Cubic K3NbS4 from first principles

K3NbS4 was built from Tl3NbS4 (I-43m) by replacing Tl by K.

The geometry is from r2SCAN (our DFT code, 500 eV cutoff) under symmetry constraints. Single-point runs followed with the hybrid HSE06 (VASP) and the hybrid DD-r2SCANH+SOC (our DFT code). Values from PBEsol (our DFT code) follow a separate relaxation.

Computing times, on virtual CPUs of a shared AMD EPYC server
Method | k-points | One run
r2SCAN (our DFT code) | 5×5×5 | 29 s on 1 CPU
PBEsol (our DFT code) | 5×5×5 | 16 s on 1 CPU
r2SCAN+rVV10 (our DFT code) | 5×5×5 | 13 s on 1 CPU
MGGAC (VASP) | 5×5×5 | not given
HSE06 (VASP) | 3×3×3 | not given
DD-r2SCANH+SOC (our DFT code) | 3×3×3 | 2.4 min on 4 CPUs
PBEsol+DMFT (w2dynamics) | 6×6×6 | not given
One run is the wall time to compute the 8-atom cell from scratch, at fixed geometry with those k-points, plus any analysis of its bands, orbitals and charges, which differs between methods. One run of DD-r2SCANH+SOC (our DFT code) leaves out the run for its permittivity. DMFT's k-points and times are for primitive cells, which can have fewer atoms, and one run covers its bands and all the iterations of its loop.

A machine-learned potential finds that this structure, once disturbed, distorts and gains at least 9 meV per atom. The formation energy's elemental references include the S8 molecule. DD-r2SCANH is a dielectric-dependent global hybrid on r2SCAN, whose share of exact exchange is 1/ε∞. By the cell's electronic permittivity in r2SCAN, 1/ε∞ is 26.9%.

Property | Method and value
Band gap (eV) | r2SCAN gives 2.52, HSE06 gives 3.15, PBEsol gives 2.14, DD-r2SCANH+SOC gives 4.14
Formation energy (eV/atom) | r2SCAN gives −1.446, PBEsol gives −1.212
Volume per atom (Å³) | r2SCAN gives 29.17, PBEsol gives 28.20
Mean static permittivity | r2SCAN gives 9.5, PBEsol gives 10.1
Harmonic-mean electron mass (m_e) | r2SCAN gives 1.076, PBEsol gives 1.010
Harmonic-mean hole mass (m_e) | r2SCAN gives 1.33, PBEsol gives 1.24
Mean electronic permittivity | r2SCAN gives 3.72, PBEsol gives 4.11
Highest TO phonon at Γ (cm⁻¹) | r2SCAN gives 414, PBEsol gives 414

In r2SCAN the gap is direct; the valence edge is mainly S p; the conduction edge is mainly Nb d. Dynamical mean-field theory (PBEsol+DMFT in w2dynamics; U = 3 eV and J = 0.48 eV on Nb d; a static U of 3 eV on S p) describes the paramagnet at 600 K. Such results depend on U and J, and a gap is typically 0.6 eV off. The paramagnet is an insulator, whose states are 1% Nb d just below the gap and 63% just above. It has a gap of about 2.5 eV and no large unscreened d moment.

At 0 K, r2SCAN finds no imaginary vibration at the zone centre, though PBEsol finds it unstable against strain.

The crystal is cubic (I-43m). Its primitive cell in extended XYZ format, in Å:
8
Lattice="-3.8783 3.8783 3.8783 3.8783 -3.8783 3.8783 3.8783 3.8783 -3.8783" pbc="T T T"
S -1.323 1.323 1.323
S 1.323 -1.323 1.323
S 2.556 2.556 2.556
S 1.323 1.323 -1.323
Nb 0 0 0
K 0 0 3.878
K 0 3.878 0
K 3.878 0 0